Relaxed structures: Sc3HfCo4

Biaxial strain was applied to Sc3HfCo4 in the (001) plane. Positive strain is tensile. Indices refer to the conventional cell of the ordered crystal (Pmmm). On the cubic axes of the simpler crystal in which Sc and Hf aren't told apart, (001) is of the type {110}. The atoms and the rest of the lattice relaxed, so that the only stress is the imposed one.

Sc3HfCo4 (Pmmm), -1.5% biaxial strain in the (001) plane, spin-polarized, relaxed in PBEsol (VASP):
{"group": "Pmmm", "cell": {"a": 3.048, "b": 4.295, "c": 8.842}, "sites": [["Co", "1f", 0.5, 0.5, 0], ["Co", "1h", 0.5, 0.5, 0.5], ["Co", "2s", 0.5, 0, 0.2571], ["Hf", "1c", 0, 0, 0.5], ["Sc", "1a", 0, 0, 0], ["Sc", "2r", 0, 0.5, 0.2465]]}

Sc3HfCo4 (Pmmm), -0.75% biaxial strain in the (001) plane, spin-polarized, relaxed in PBEsol (VASP):
{"group": "Pmmm", "cell": {"a": 3.072, "b": 4.327, "c": 8.782}, "sites": [["Co", "1f", 0.5, 0.5, 0], ["Co", "1h", 0.5, 0.5, 0.5], ["Co", "2s", 0.5, 0, 0.257], ["Hf", "1c", 0, 0, 0.5], ["Sc", "1a", 0, 0, 0], ["Sc", "2r", 0, 0.5, 0.2466]]}

Sc3HfCo4 (Pmmm), +0.75% biaxial strain in the (001) plane, spin-polarized, relaxed in PBEsol (VASP):
{"group": "Pmmm", "cell": {"a": 3.118, "b": 4.393, "c": 8.667}, "sites": [["Co", "1f", 0.5, 0.5, 0], ["Co", "1h", 0.5, 0.5, 0.5], ["Co", "2s", 0.5, 0, 0.2569], ["Hf", "1c", 0, 0, 0.5], ["Sc", "1a", 0, 0, 0], ["Sc", "2r", 0, 0.5, 0.2466]]}

Sc3HfCo4 (Pmmm), +1.5% biaxial strain in the (001) plane, spin-polarized, relaxed in PBEsol (VASP):
{"group": "Pmmm", "cell": {"a": 3.141, "b": 4.426, "c": 8.611}, "sites": [["Co", "1f", 0.5, 0.5, 0], ["Co", "1h", 0.5, 0.5, 0.5], ["Co", "2s", 0.5, 0, 0.2569], ["Hf", "1c", 0, 0, 0.5], ["Sc", "1a", 0, 0, 0], ["Sc", "2r", 0, 0.5, 0.2467]]}

Sc3HfCo4 (Pmmm), +1.5% biaxial strain in the (001) plane, other dimensions held, spin-polarized, relaxed in PBEsol (VASP):
{"group": "Pmmm", "cell": {"a": 3.141, "b": 4.426, "c": 8.724}, "sites": [["Co", "1f", 0.5, 0.5, 0], ["Co", "1h", 0.5, 0.5, 0.5], ["Co", "2s", 0.5, 0, 0.2577], ["Hf", "1c", 0, 0, 0.5], ["Sc", "1a", 0, 0, 0], ["Sc", "2r", 0, 0.5, 0.2469]]}
